Relaxed structures: Sc4FeZn3

Films of Sc4FeZn3 with (110) faces were cut to different thicknesses. Each has the bulk's composition, and bare surfaces. Indices refer to the conventional cell of the ordered crystal (P4/mmm). The in-plane lattice was held at the bulk's, and all atoms relaxed.

The (110) surface of Sc4FeZn3 (P4/mmm), 4.5 Å film, relaxed in PBEsol:
16
Lattice="13.3137 0 0 0 4.531 0 0 0 15.2655" pbc="T T F"
Sc 5.023 2.266 6.173
Sc 8.291 2.266 6.173
Sc 1.672 2.266 6.383
Sc 11.642 2.266 6.383
Zn 3.518 0 6.746
Zn 9.796 0 6.746
Zn 6.657 0 6.794
Fe 0 0 7.347
Fe 0 2.266 7.918
Zn 3.518 2.266 8.519
Zn 6.657 2.266 8.471
Zn 9.796 2.266 8.519
Sc 1.672 0 8.882
Sc 11.642 0 8.882
Sc 5.023 0 9.092
Sc 8.291 0 9.092

The (110) surface of Sc4FeZn3 (P4/mmm), 4.5 Å film, relaxed in r2SCAN:
16
Lattice="13.3589 0 0 0 4.5878 0 0 0 15.2655" pbc="T T F"
Sc 5.034 2.294 6.178
Sc 8.325 2.294 6.178
Sc 1.684 2.294 6.367
Sc 11.674 2.294 6.367
Zn 3.525 0 6.716
Zn 9.834 0 6.716
Zn 6.679 0 6.77
Fe 0 0 7.369
Fe 0 2.294 7.897
Zn 3.525 2.294 8.55
Zn 6.679 2.294 8.495
Zn 9.834 2.294 8.55
Sc 1.684 0 8.899
Sc 11.674 0 8.899
Sc 5.034 0 9.087
Sc 8.325 0 9.087

The (110) surface of Sc4FeZn3 (P4/mmm), 6.8 Å film, spin-polarized, relaxed in PBEsol:
24
Lattice="13.3137 0 0 0 4.531 0 0 0 17.531" pbc="T T F"
Sc 1.483 2.266 6.523
Sc 4.966 2.266 6.456
Sc 8.347 2.266 6.456
Sc 11.831 2.266 6.523
Zn 3.215 0 6.602
Zn 6.657 0 6.556
Zn 10.099 0 6.602
Fe 0 0 6.747
Sc 1.475 0 8.765
Sc 4.95 0 8.765
Sc 8.363 0 8.765
Sc 11.839 0 8.765
Fe 0 2.266 8.765
Zn 3.246 2.266 8.765
Zn 6.657 2.266 8.765
Zn 10.068 2.266 8.765
Fe 0 0 10.784
Zn 3.215 0 10.929
Zn 10.099 0 10.929
Zn 6.657 0 10.975
Sc 1.483 2.266 11.008
Sc 11.831 2.266 11.008
Sc 4.966 2.266 11.075
Sc 8.347 2.266 11.075

The (110) surface of Sc4FeZn3 (P4/mmm), 6.8 Å film, spin-polarized, relaxed in r2SCAN (doubtful):
24
Lattice="13.3589 0 0 0 4.5878 0 0 0 17.531" pbc="T T F"
Sc 1.587 2.294 6.421
Sc 5.012 2.294 6.383
Sc 8.347 2.294 6.383
Sc 11.772 2.294 6.421
Zn 3.295 0 6.548
Zn 6.679 0 6.517
Zn 10.064 0 6.548
Fe 0 0 6.631
Sc 1.572 0 8.765
Sc 5.009 0 8.765
Sc 8.35 0 8.765
Sc 11.787 0 8.765
Fe 0 2.294 8.765
Zn 3.321 2.294 8.765
Zn 6.679 2.294 8.765
Zn 10.038 2.294 8.765
Fe 0 0 10.9
Zn 3.295 0 10.983
Zn 6.679 0 11.014
Zn 10.064 0 10.983
Sc 1.587 2.294 11.11
Sc 5.012 2.294 11.148
Sc 8.347 2.294 11.148
Sc 11.772 2.294 11.11

The (110) surface of Sc4FeZn3 (P4/mmm), 9.1 Å film, spin-polarized, relaxed in PBEsol:
32
Lattice="13.3137 0 0 0 4.531 0 0 0 19.7965" pbc="T T F"
Sc 4.93 2.266 6.399
Sc 8.383 2.266 6.399
Sc 1.472 2.266 6.511
Sc 11.842 2.266 6.511
Zn 3.203 0 6.646
Zn 6.657 0 6.587
Zn 10.11 0 6.646
Fe 0 0 6.841
Zn 3.272 2.266 8.632
Zn 6.657 2.266 8.618
Zn 10.041 2.266 8.632
Fe 0 2.266 8.67
Sc 1.489 0 8.836
Sc 4.961 0 8.788
Sc 8.353 0 8.788
Sc 11.824 0 8.836
Sc 1.489 2.266 10.96
Sc 4.961 2.266 11.008
Sc 8.353 2.266 11.008
Sc 11.824 2.266 10.96
Fe 0 0 11.126
Zn 3.272 0 11.164
Zn 6.657 0 11.179
Zn 10.041 0 11.164
Fe 0 2.266 12.955
Zn 3.203 2.266 13.151
Zn 6.657 2.266 13.209
Zn 10.11 2.266 13.151
Sc 1.472 0 13.286
Sc 11.842 0 13.286
Sc 4.93 0 13.397
Sc 8.383 0 13.397

The (110) surface of Sc4FeZn3 (P4/mmm), 9.1 Å film, spin-polarized, relaxed in r2SCAN (doubtful):
32
Lattice="13.3589 0 0 0 4.5878 0 0 0 19.7965" pbc="T T F"
Sc 1.564 2.294 6.222
Sc 11.795 2.294 6.222
Sc 5.003 2.294 6.267
Sc 8.356 2.294 6.267
Zn 3.287 0 6.573
Zn 6.679 0 6.561
Zn 10.072 0 6.573
Fe 0 0 6.777
Fe 0 2.294 8.336
Zn 3.296 2.294 8.495
Zn 10.062 2.294 8.495
Zn 6.679 2.294 8.552
Sc 1.605 0 8.846
Sc 4.992 0 8.802
Sc 8.367 0 8.802
Sc 11.754 0 8.846
Sc 1.605 2.294 10.95
Sc 4.992 2.294 10.994
Sc 8.367 2.294 10.994
Sc 11.754 2.294 10.95
Zn 6.679 0 11.245
Zn 3.296 0 11.301
Zn 10.062 0 11.301
Fe 0 0 11.46
Fe 0 2.294 13.02
Zn 3.287 2.294 13.224
Zn 6.679 2.294 13.235
Zn 10.072 2.294 13.224
Sc 5.003 0 13.529
Sc 8.356 0 13.529
Sc 1.564 0 13.574
Sc 11.795 0 13.574

The (110) surface of Sc4FeZn3 (P4/mmm), 11.3 Å film, spin-polarized, relaxed in PBEsol:
40
Lattice="13.3137 0 0 0 4.531 0 0 0 22.062" pbc="T T F"
Sc 4.929 2.266 6.394
Sc 8.384 2.266 6.394
Zn 6.657 0 6.516
Zn 3.164 0 6.627
Zn 10.15 0 6.627
Sc 1.46 2.266 6.562
Sc 11.854 2.266 6.562
Fe 0 0 6.807
Zn 6.657 2.266 8.643
Sc 4.962 0 8.724
Sc 8.352 0 8.724
Zn 3.267 2.266 8.71
Zn 10.046 2.266 8.71
Sc 1.473 0 8.845
Sc 11.841 0 8.845
Fe 0 2.266 8.76
Fe 0 0 11.031
Zn 3.311 0 11.031
Zn 6.657 0 11.031
Zn 10.002 0 11.031
Sc 1.485 2.266 11.031
Sc 4.988 2.266 11.031
Sc 8.326 2.266 11.031
Sc 11.829 2.266 11.031
Sc 1.473 0 13.217
Sc 11.841 0 13.217
Sc 4.962 0 13.338
Sc 8.352 0 13.338
Fe 0 2.266 13.302
Zn 3.267 2.266 13.352
Zn 6.657 2.266 13.419
Zn 10.046 2.266 13.352
Fe 0 0 15.255
Zn 3.164 0 15.435
Zn 10.15 0 15.435
Zn 6.657 0 15.546
Sc 1.46 2.266 15.5
Sc 11.854 2.266 15.5
Sc 4.929 2.266 15.668
Sc 8.384 2.266 15.668

The (110) surface of Sc4FeZn3 (P4/mmm), 11.3 Å film, spin-polarized, relaxed in r2SCAN (doubtful):
40
Lattice="13.3589 0 0 0 4.5878 0 0 0 22.062" pbc="T T F"
Sc 1.63 2.294 6.308
Sc 5.005 2.294 6.28
Sc 8.354 2.294 6.28
Sc 11.729 2.294 6.308
Zn 3.286 0 6.518
Zn 6.679 0 6.462
Zn 10.073 0 6.518
Fe 0 0 6.718
Fe 0 2.294 8.406
Zn 3.31 2.294 8.621
Zn 6.679 2.294 8.606
Zn 10.049 2.294 8.621
Sc 5.009 0 8.701
Sc 8.349 0 8.701
Sc 1.58 0 8.809
Sc 11.779 0 8.809
Fe 0 0 11.031
Zn 3.331 0 11.031
Zn 6.679 0 11.031
Zn 10.028 0 11.031
Sc 1.532 2.294 11.031
Sc 4.999 2.294 11.031
Sc 8.36 2.294 11.031
Sc 11.826 2.294 11.031
Sc 1.58 0 13.253
Sc 11.779 0 13.253
Sc 5.009 0 13.361
Sc 8.349 0 13.361
Zn 3.31 2.294 13.441
Zn 10.049 2.294 13.441
Zn 6.679 2.294 13.456
Fe 0 2.294 13.656
Fe 0 0 15.344
Zn 3.286 0 15.544
Zn 10.073 0 15.544
Zn 6.679 0 15.6
Sc 1.63 2.294 15.754
Sc 5.005 2.294 15.782
Sc 8.354 2.294 15.782
Sc 11.729 2.294 15.754
